Computed properties of HfZrV2Re2 (Imm2)

This crystal was modelled from HfVRe (Imma; itself made from HfW2 by substitution) by making a 1 + 1 superlattice of Hf and Zr (001) planes.

Method
The geometry is from PBEsol (VASP, 500 eV cutoff) under symmetry constraints. Values from the machine-learned potential PET-OMAD-S follow a separate relaxation.

Computing times, on virtual CPUs of a shared server
Method | k-points | One run
PBEsol (VASP) | 10×10×10 | not given
MS2 (GPAW) | 10×10×10 | 7.9 min on 8 CPUs
PET-OMAD-S | n/a | under 1 s on 1 CPU
One run is the wall time to compute the 6-atom cell from scratch, at fixed geometry with those k-points, plus any analysis of its bands, orbitals and charges, which differs between methods.

The density of states is a broadened average over interpolated bands, and can be 20% or more from the value at the Fermi level itself.

Structure
{"space_group": "Imm2 (No. 44)", "abc_angstrom": [5.176, 5.191, 7.307], "angles": [90, 90, 90], "sites": [["V", "4c", 0.25, 0, 0.25], ["Zr", "2a", 0, 0, 0.8743], ["Hf", "2b", 0, 0.5, 0.1259], ["Re", "4d", 0, 0.2499, 0.4999]]}

Properties
Property | Method and value
Formation energy (eV/atom) | PBEsol gives −0.391, PET-OMAD-S gives −0.328
Volume per atom (Å³) | PBEsol gives 16.36, PET-OMAD-S gives 16.43
Bulk modulus (GPa) | PET-OMAD-S gives 181
Density of states within 0.4 eV of E_F (states/eV per atom) | PBEsol gives 0.63

It has no band gap in PBEsol.

Stability
At 0 K, PET-OMAD-S finds no imaginary vibration in a supercell of 48 atoms.